Crystal record: CsRbZn2SbP (P-3m1)

CsRbZn2SbP was modelled from CsRbZn2P2 (P-3m1) by making a 2 + 2 superlattice of P and Sb (0001) planes.

Method
Structure relaxed by r2SCAN in the program VASP. Also run on that structure: the hybrid HSE06 (VASP). Relaxed separately: PBEsol (Quantum ESPRESSO) and the machine-learned potential PET-OMat-S.

Computing times, on virtual CPUs of a shared Intel Xeon server
Method | k-points | One run
r2SCAN (VASP) | 7×7×1 | not given
r2SCAN (GPAW) | 7×7×1 | 7.3 min on 8 CPUs
PBEsol (Quantum ESPRESSO) | 7×7×1 | not given
SCAN+rVV10 (VASP) | 7×7×1 | not given
CAM-B3LYP (VASP) | 4×4×1 | not given
HSE06 (VASP) | 4×4×1 | not given
PET-OMat-S | n/a | under 1 s on 1 CPU
One run is the wall time to compute the 12-atom cell from scratch, at fixed geometry with those k-points, plus any analysis of its bands, orbitals and charges, which differs between methods.

Spin-orbit coupling is left out of the properties listed below, though the crystal holds Sb. The formation energy's elemental references include orthorhombic P.

Structure
data_CsRbZn2SbP
_symmetry_space_group_name_H-M 'P-3m1'
_symmetry_Int_Tables_number 164
_cell_length_a 4.356
_cell_length_b 4.356
_cell_length_c 22.929
_cell_angle_alpha 90
_cell_angle_beta 90
_cell_angle_gamma 120
loop_
_atom_site_label
_atom_site_fract_x
_atom_site_fract_y
_atom_site_fract_z
Sb1 0.3333 0.6667 0.3657
P1 0.6667 0.3333 0.1249
Zn1 0.3333 0.6667 0.1252
Zn2 0.6667 0.3333 0.3653
Rb1 0 0 0.2398
Cs1 0 0 0
Cs2 0 0 0.5

Properties
Band gap (eV): r2SCAN gives 0.00, HSE06 gives 0.37, PBEsol gives 0.00
Formation energy (eV/atom): r2SCAN gives −0.461, PBEsol gives −0.331, PET-OMat-S gives −0.336
Volume per atom (Å³): r2SCAN gives 31.39, PBEsol gives 30.26, PET-OMat-S gives 32.38
Bulk modulus (GPa): PET-OMat-S gives 27

It has no band gap in r2SCAN. CAM-B3LYP typically makes a semiconductor's gap 2.5 eV too wide. The hybrid CAM-B3LYP in the program VASP disagrees on the band gap, giving 2.80 eV.

Stability
At 0 K, PET-OMat-S finds no imaginary vibration in a supercell of 48 atoms.